Relaxed structures: Hf3V3Al6C10

In Hf3V3Al6C10, every V atom was replaced by Ti, Nb or Ta. Each began in the structure of Hf3V3Al6C10, and the atoms and the lattice relaxed within its symmetry.

Hf3Ti3Al6C10 (P-3m1), held on the lattice of Hf3V3Al6C10, relaxed in PBEsol (GPAW):
{"group": "P-3m1", "cell": {"a": 3.263, "c": 25.964}, "sites": [["Al", "2c", 0, 0, 0.2372], ["Al", "2d", "1/3", "2/3", 0.1641], ["Al", "2d", "1/3", "2/3", 0.3165], ["C", "2c", 0, 0, 0.1404], ["C", "2c", 0, 0, 0.345], ["C", "2d", "1/3", "2/3", 0.0457], ["C", "2d", "1/3", "2/3", 0.2409], ["C", "2d", "1/3", "2/3", 0.4489], ["Hf", "1b", 0, 0, 0.5], ["Hf", "2d", "1/3", "2/3", 0.5987], ["Ti", "1a", 0, 0, 0], ["Ti", "2d", "1/3", "2/3", 0.9135]]}
